Relaxed structures: In5GaP2As4

In In5GaP2As4, one In atom in 10 (site 3 of 5) was replaced by Cd, Sn or Pb. All runs used one cell of 24 atoms, in which the atoms and the lattice relaxed.

Cd substituting for In (site 3 of 5) in In5GaP2As4 (Pm), 1 in 10, relaxed in PBE (VASP):
24
Lattice="0 -8.4238 0 7.4286 -4.2119 0.0187 0.0265 4.2119 10.5131" pbc="T T T"
As 3.778 -6.318 0.204
As 3.762 -2.106 0.2
In 7.381 -8.444 2.642
In 7.381 -4.192 2.642
Ga 3.766 -6.318 2.707
Ga 3.786 -2.106 2.715
P 4.88 -8.422 3.463
As 1.369 -6.318 3.49
P 4.88 -4.214 3.463
As 1.357 -2.106 3.491
In 4.97 -8.44 6.065
Cd 1.162 -6.318 6.121
In 4.97 -4.196 6.065
In 1.23 -2.106 6.16
P 6.182 -6.318 6.94
P 6.167 -2.106 6.94
As 2.523 -4.243 7.085
As 2.523 0.031 7.085
In 6.184 -6.318 9.529
In 6.169 -2.106 9.493
In 2.534 -4.201 9.721
In 2.534 -0.011 9.721
As 7.43 -4.2 10.494
As 7.43 -0.012 10.494

Sn substituting for In (site 3 of 5) in In5GaP2As4 (Pm), 1 in 10, relaxed in PBE (VASP):
24
Lattice="0 -8.5675 0 7.44 -4.2838 -0.0094 -0.0132 4.2838 10.4854" pbc="T T T"
As 3.751 -6.426 0.171
As 3.764 -2.142 0.173
In 7.362 -8.559 2.63
In 7.362 -4.293 2.63
Ga 3.8 -6.426 2.691
Ga 3.785 -2.142 2.69
P 4.861 -8.57 3.408
P 4.861 -4.281 3.408
As 1.34 -2.142 3.437
As 1.341 -6.426 3.45
In 4.986 -8.553 5.99
In 4.986 -4.299 5.99
Sn 1.209 -6.426 6.137
In 1.172 -2.142 6.096
P 6.16 -6.426 6.903
P 6.157 -2.142 6.905
As 2.511 -4.26 7.042
As 2.511 -0.023 7.042
In 6.157 -6.426 9.502
In 6.154 -2.142 9.521
In 2.487 -4.291 9.732
In 2.487 0.007 9.732
As 7.393 -4.288 10.448
As 7.393 0.004 10.448

Pb substituting for In (site 3 of 5) in In5GaP2As4 (Pm), 1 in 10, relaxed in PBE (VASP):
24
Lattice="0 -8.5904 0 7.4559 -4.2952 -0.0062 -0.0089 4.2952 10.5123" pbc="T T T"
As 3.77 -6.443 0.195
As 3.771 -2.148 0.178
In 7.379 -8.577 2.617
In 7.379 -4.308 2.617
Ga 3.814 -6.443 2.699
Ga 3.789 -2.148 2.7
P 4.875 -8.595 3.422
As 1.349 -6.443 3.365
P 4.875 -4.291 3.422
As 1.339 -2.148 3.449
In 4.993 -8.581 6.012
In 4.993 -4.304 6.012
In 1.173 -2.148 6.118
Pb 1.232 -6.443 6.154
P 6.168 -6.443 6.921
P 6.102 -2.148 6.946
As 2.554 -4.202 7.104
As 2.554 -0.093 7.104
In 6.174 -6.443 9.527
In 6.158 -2.148 9.536
In 2.504 -4.291 9.78
In 2.504 -0.005 9.78
As 7.409 -4.292 10.458
As 7.409 -0.004 10.458
